Computed properties of BaSrGa4O8 (P1)

BaSrGa4O8 was modelled from SrAl2O4 (C2) by replacing 50% of the Sr by Ba in an ordered pattern, then replacing Al by Ga.

How was it computed?
We optimised the atoms and lattice with plane-wave PBEsol in VASP. We then ran the hybrid HSE06 (VASP) on the result. For comparison we relaxed it with the machine-learned potential MACE-MPA-0.

Computing times, on virtual CPUs of a shared Intel Xeon server
Method | k-points | One run
PBEsol (VASP) | 6×6×3 | 3.9 min on 4 CPUs
r2SCAN (VASP) | 6×6×3 | 7 min on 4 CPUs
HSE06 (VASP) | 3×3×2 | 12 min on 16 CPUs
HSE06+BSE (VASP) | 5×5×3 | 58 min on 16 CPUs
MACE-MPA-0 | n/a | under 1 s on 1 CPU
One run is the wall time to compute the 14-atom cell from scratch, at fixed geometry with those k-points, plus any analysis of its bands, orbitals and charges, which differs between methods. Semilocal runs correct the energies, forces and stresses of HSE06 (VASP) for a coarse k-mesh, and a single run's time leaves them out. The time of a method with +BSE in its name includes its semilocal bands and screening, but not the run whose gap it borrows.

The HSE06 k-mesh is coarse, which can put its gap about 0.05 eV off.

Where are the atoms?
The crystal is triclinic (P1). Its primitive cell in POSCAR format:
BaSrGa4O8
1.0
4.5618 -2.5996 0.039
4.6077 2.6807 0.0508
-0.4565 0.0155 8.6552
O Ga Ba Sr
8 4 1 1
Direct
0.3009 0.682 0.9893
0.7193 0.2892 0.5164
0.5306 0.8289 0.7377
0.2162 0.4465 0.2593
0.9704 0.3503 0.9659
0.6422 0.0146 0.0245
0.4724 0.9206 0.4117
0.0827 0.565 0.5838
0.6977 0.6443 0.5542
0.367 0.3032 0.4551
0.6283 0.6995 0.9385
0.2957 0.3581 0.0516
0.0005 0.0078 0.2478
0.983 0.9829 0.7641

What does the calculation predict?
Property | Method and value
Band gap (eV) | PBEsol gives 3.04, HSE06 gives 4.78
Formation energy (eV/atom) | PBEsol gives −2.300, MACE-MPA-0 gives −2.373
Volume per atom (Å³) | PBEsol gives 14.97, MACE-MPA-0 gives 15.87
Bulk modulus (GPa) | MACE-MPA-0 gives 59
Harmonic-mean electron mass (m_e) | PBEsol gives 0.351

In PBEsol the gap is direct; the valence edge is mainly O p. Excitons were added by the Bethe-Salpeter equation (HSE06+BSE, in VASP), on PBEsol bands moved rigidly to the gap of HSE06. The equation's k-mesh and limited bands can put its refractive index 5% off, or 10% near the absorption edge. HSE06's gap is often 1 to 3 eV too narrow in a wide-gap crystal, and about 1 eV in a thin film, which puts the excitons too low by as much, and an index up to 15% too high. In HSE06+BSE, the mean refractive index at 589 nm is 1.92.

What is known of its stability?
At 0 K, MACE-MPA-0 finds it unstable, with imaginary vibration in a supercell of 56 atoms (down to 30i cm⁻¹).